Relaxed structures: Mo3S2Se4

The amount of As in a sheet of Mo3S2Se4 was varied, by putting it in place of one S atom (site 2 of 2) in cells of 27 and 18 atoms. In each cell the atoms and the in-plane lattice relaxed.

A sheet of Mo3S2Se4, relaxed in r2SCAN (our DFT code):
9
Lattice="-0.6189 3.2139 0 -8.0356 -3.214 0 0 0 16.4328" pbc="T T F"
Se -6.796 0.358 6.522
S -3.685 -0.71 6.698
S -1.264 1.423 6.705
Mo -7.44 -1.433 8.193
Mo -1.857 -0.358 8.224
Mo -4.921 0.719 8.201
Se -6.799 0.357 9.848
Se -3.712 -0.715 9.896
Se -1.234 1.429 9.902

A sheet of Mo3S2Se4, relaxed in SG4 (VASP):
9
Lattice="-0.6078 3.1564 0 -7.891 -3.1563 0 0 0 16.4328" pbc="T T F"
Se -6.674 0.352 6.508
S -3.621 -0.697 6.688
S -1.239 1.398 6.694
Mo -7.305 -1.407 8.193
Mo -1.823 -0.351 8.22
Mo -4.835 0.706 8.199
Se -3.646 -0.702 9.908
Se -6.677 0.351 9.866
Se -1.212 1.403 9.914

A sheet of Mo3S2Se4, relaxed in r2SCAN+rVV10 (our DFT code):
9
Lattice="-0.6163 3.2002 0 -8.0013 -3.2003 0 0 0 16.4328" pbc="T T F"
Se -6.768 0.356 6.52
S -3.67 -0.707 6.695
S -1.258 1.417 6.701
Mo -7.408 -1.427 8.194
Mo -1.849 -0.356 8.224
Mo -4.901 0.716 8.201
Se -3.697 -0.712 9.899
Se -6.77 0.356 9.853
Se -1.229 1.423 9.905

A sheet of Mo3S2Se4, relaxed in HISS (our DFT code):
9
Lattice="-0.6102 3.1686 0 -7.9207 -3.1683 0 0 0 16.4328" pbc="T T F"
Se -6.7 0.353 6.538
S -3.633 -0.7 6.711
S -1.245 1.403 6.718
Mo -7.332 -1.412 8.194
Mo -1.83 -0.352 8.224
Mo -4.852 0.709 8.202
Se -6.703 0.352 9.836
Se -3.659 -0.705 9.88
Se -1.217 1.409 9.886

As substituting for S (site 2 of 2) in a sheet of Mo3S2Se4, 16.7% As, spin-polarized, relaxed in r2SCAN (our DFT code):
27
Lattice="7.4656 6.4699 0 -9.3344 3.2347 0 0 0 16.4328" pbc="T T F"
Se 1.225 3.588 6.532
Se 0.601 6.828 6.532
Se -7.463 3.595 6.55
As 3.748 5.754 6.593
S -1.261 1.451 6.72
S -4.331 2.542 6.718
S -1.895 4.667 6.716
S -4.946 5.736 6.718
S -2.5 7.889 6.72
Mo 0.595 1.799 8.206
Mo -2.488 2.883 8.226
Mo 3.124 3.927 8.192
Mo -5.568 3.96 8.218
Mo -0.033 5.026 8.194
Mo -3.108 6.104 8.226
Mo 5.631 6.117 8.213
Mo 2.49 7.219 8.192
Mo -0.649 8.256 8.206
Se 1.236 3.6 9.848
Se 3.732 5.751 9.841
Se 0.615 6.821 9.848
Se -1.245 1.447 9.904
Se -4.349 2.52 9.901
Se -7.467 3.594 9.852
Se -1.865 4.673 9.901
Se -4.971 5.75 9.901
Se -2.487 7.899 9.904

As substituting for S (site 2 of 2) in a sheet of Mo3S2Se4, 16.7% As, spin-polarized, relaxed in PBEsol (our DFT code):
27
Lattice="7.2957 6.3401 0 -9.1284 3.1773 0 0 0 16.4328" pbc="T T F"
As 3.654 5.639 6.443
Se -7.297 3.53 6.533
Se 1.231 3.526 6.519
Se 0.62 6.7 6.519
S -1.259 1.403 6.714
S -4.238 2.481 6.687
S -1.858 4.577 6.709
S -4.846 5.64 6.687
S -2.48 7.748 6.714
Mo 0.582 1.762 8.204
Mo -2.454 2.818 8.232
Mo -5.447 3.886 8.216
Mo 3.084 3.869 8.208
Mo -0.018 4.932 8.193
Mo -3.064 5.989 8.232
Mo 5.463 5.987 8.242
Mo 2.468 7.07 8.208
Mo -0.638 8.098 8.204
Se -1.217 1.415 9.922
Se -4.263 2.475 9.931
Se -7.307 3.528 9.865
Se 1.217 3.528 9.866
Se -1.823 4.584 9.91
Se -4.872 5.636 9.931
Se 3.64 5.636 9.896
Se 0.607 6.693 9.866
Se -2.437 7.752 9.922

As substituting for S (site 2 of 2) in a sheet of Mo3S2Se4, 16.7% As, spin-polarized, relaxed in r2SCAN+rVV10 (our DFT code):
27
Lattice="7.4291 6.4397 0 -9.2893 3.2203 0 0 0 16.4328" pbc="T T F"
Se -7.428 3.579 6.546
Se 1.219 3.571 6.529
Se 0.598 6.797 6.529
As 3.731 5.728 6.593
S -1.255 1.444 6.713
S -4.311 2.532 6.712
S -1.886 4.646 6.711
S -4.922 5.708 6.712
S -2.489 7.853 6.713
Mo 0.593 1.79 8.207
Mo -2.476 2.869 8.226
Mo -5.544 3.942 8.218
Mo 3.111 3.906 8.192
Mo -0.033 5.003 8.194
Mo -3.094 6.077 8.226
Mo 5.602 6.088 8.213
Mo 2.478 7.189 8.192
Mo -0.645 8.218 8.207
Se 3.712 5.724 9.845
Se -1.239 1.439 9.908
Se -4.328 2.509 9.905
Se -7.432 3.578 9.857
Se 1.23 3.583 9.853
Se -1.856 4.652 9.905
Se -4.947 5.723 9.905
Se 0.612 6.79 9.853
Se -2.476 7.864 9.908

As substituting for S (site 2 of 2) in a sheet of Mo3S2Se4, 16.7% As, spin-polarized, relaxed in HISS (our DFT code):
27
Lattice="7.3481 6.3754 0 -9.1902 3.1906 0 0 0 16.4328" pbc="T T F"
Se 1.203 3.532 6.544
Se 0.586 6.733 6.544
Se -7.348 3.545 6.562
As 3.692 5.671 6.63
S -1.245 1.427 6.725
S -4.264 2.519 6.723
S -1.872 4.6 6.726
S -4.865 5.644 6.723
S -2.468 7.779 6.725
Mo 0.585 1.772 8.205
Mo -2.451 2.84 8.23
Mo -5.485 3.904 8.22
Mo 3.085 3.851 8.191
Mo -0.034 4.954 8.188
Mo -3.063 6.019 8.23
Mo 5.543 6.028 8.225
Mo 2.453 7.136 8.191
Mo -0.641 8.138 8.205
Se -7.355 3.544 9.84
Se 1.215 3.546 9.831
Se 3.669 5.667 9.826
Se 0.603 6.725 9.831
Se -1.224 1.429 9.893
Se -4.281 2.489 9.893
Se -1.835 4.607 9.885
Se -4.893 5.665 9.893
Se -2.448 7.785 9.893

As substituting for S (site 2 of 2) in a sheet of Mo3S2Se4, 16.7% As, spin-polarized, relaxed in HSE06 (our DFT code):
27
Lattice="7.3771 6.3963 0 -9.2249 3.1992 0 0 0 16.4328" pbc="T T F"
Se 1.207 3.544 6.532
Se 0.589 6.753 6.532
Se -7.375 3.555 6.553
As 3.704 5.689 6.629
S -1.244 1.437 6.715
S -4.281 2.522 6.714
S -1.874 4.615 6.718
S -4.886 5.664 6.714
S -2.47 7.799 6.715
Mo 0.587 1.78 8.206
Mo -2.46 2.848 8.227
Mo -5.503 3.916 8.219
Mo 3.086 3.866 8.192
Mo -0.029 4.97 8.193
Mo -3.074 6.038 8.227
Mo 5.573 6.049 8.215
Mo 2.453 7.152 8.192
Mo -0.641 8.161 8.206
Se -7.381 3.554 9.849
Se 1.22 3.557 9.848
Se 3.685 5.685 9.83
Se 0.606 6.746 9.848
Se -1.229 1.431 9.901
Se -4.298 2.494 9.9
Se -1.842 4.621 9.895
Se -4.912 5.683 9.9
Se -2.457 7.81 9.901

As substituting for S (site 2 of 2) in a sheet of Mo3S2Se4, 25% As, relaxed in r2SCAN (our DFT code):
18
Lattice="-8.7121 0.0031 0 1.2484 -6.4858 0 0 0 16.4328" pbc="T T F"
Se -5.608 -6.122 6.549
Se -6.227 -2.886 6.545
As -3.709 -0.716 6.561
S -0.021 -5.042 6.725
S -3.08 -3.957 6.717
S -0.646 -1.812 6.724
Mo -3.71 -5.73 8.206
Mo -6.873 -4.683 8.212
Mo -1.238 -3.603 8.228
Mo -4.324 -2.543 8.205
Mo -7.495 -1.45 8.201
Mo -1.853 -0.354 8.229
Se -5.604 -6.128 9.848
Se 0 -5.035 9.909
Se -3.095 -3.958 9.913
Se -6.226 -2.878 9.85
Se -0.617 -1.809 9.903
Se -3.736 -0.72 9.856

As substituting for S (site 2 of 2) in a sheet of Mo3S2Se4, 25% As, relaxed in PBEsol (our DFT code):
18
Lattice="-8.4985 0.0087 0 1.222 -6.3615 0 0 0 16.4328" pbc="T T F"
As -3.628 -0.703 6.448
Se -5.431 -5.997 6.536
Se -6.049 -2.819 6.528
S -0.039 -4.951 6.719
S -3.001 -3.878 6.674
S -0.652 -1.777 6.724
Mo -3.579 -5.616 8.219
Mo -6.697 -4.589 8.205
Mo -1.247 -3.54 8.237
Mo -4.188 -2.479 8.214
Mo -7.301 -1.413 8.197
Mo -1.841 -0.352 8.249
Se -5.454 -6.002 9.864
Se 0.003 -4.947 9.921
Se -6.064 -2.82 9.867
Se -0.603 -1.766 9.916
Se -3.65 -0.706 9.907
Se -3.031 -3.882 9.957

As substituting for S (site 2 of 2) in a sheet of Mo3S2Se4, 25% As, relaxed in SG4 (VASP):
18
Lattice="-8.4706 0.0085 0 1.2179 -6.3413 0 0 0 16.4328" pbc="T T F"
As -3.618 -0.701 6.439
Se -5.412 -5.978 6.53
Se -6.028 -2.81 6.522
S -0.039 -4.936 6.715
S -2.992 -3.866 6.673
S -0.65 -1.771 6.721
Mo -3.568 -5.6 8.219
Mo -6.674 -4.575 8.204
Mo -1.242 -3.528 8.236
Mo -4.175 -2.47 8.215
Mo -7.277 -1.408 8.197
Mo -1.836 -0.351 8.248
Se -5.437 -5.983 9.87
Se 0.003 -4.932 9.925
Se -6.045 -2.812 9.873
Se -0.602 -1.76 9.92
Se -3.637 -0.704 9.914
Se -3.022 -3.87 9.96

As substituting for S (site 2 of 2) in a sheet of Mo3S2Se4, 25% As, relaxed in r2SCAN+rVV10 (our DFT code):
18
Lattice="-8.6635 0.0029 0 1.2413 -6.4507 0 0 0 16.4328" pbc="T T F"
Se -5.572 -6.088 6.546
Se -6.188 -2.869 6.541
As -3.687 -0.712 6.543
S -0.024 -5.015 6.719
S -3.062 -3.935 6.706
S -0.645 -1.802 6.719
Mo -3.686 -5.697 8.208
Mo -6.835 -4.658 8.212
Mo -1.237 -3.585 8.231
Mo -4.297 -2.53 8.206
Mo -7.451 -1.442 8.201
Mo -1.848 -0.353 8.232
Se -5.571 -6.094 9.853
Se -0.001 -5.009 9.914
Se -3.08 -3.937 9.922
Se -6.191 -2.863 9.856
Se -0.614 -1.799 9.908
Se -3.717 -0.717 9.863

As substituting for S (site 2 of 2) in a sheet of Mo3S2Se4, 25% As, relaxed in HSE06 (our DFT code):
18
Lattice="-8.5325 0.0114 0 1.2288 -6.3901 0 0 0 16.4328" pbc="T T F"
Se -5.452 -6.019 6.549
Se -6.071 -2.831 6.541
As -3.642 -0.705 6.463
S -0.04 -4.971 6.732
S -3.01 -3.894 6.677
S -0.655 -1.787 6.739
Mo -3.586 -5.631 8.218
Mo -6.72 -4.607 8.206
Mo -1.262 -3.559 8.24
Mo -4.197 -2.496 8.215
Mo -7.329 -1.415 8.196
Mo -1.853 -0.354 8.252
Se -5.473 -6.026 9.848
Se 0.004 -4.969 9.906
Se -6.088 -2.831 9.852
Se -0.606 -1.774 9.9
Se -3.665 -0.709 9.894
Se -3.039 -3.898 9.953
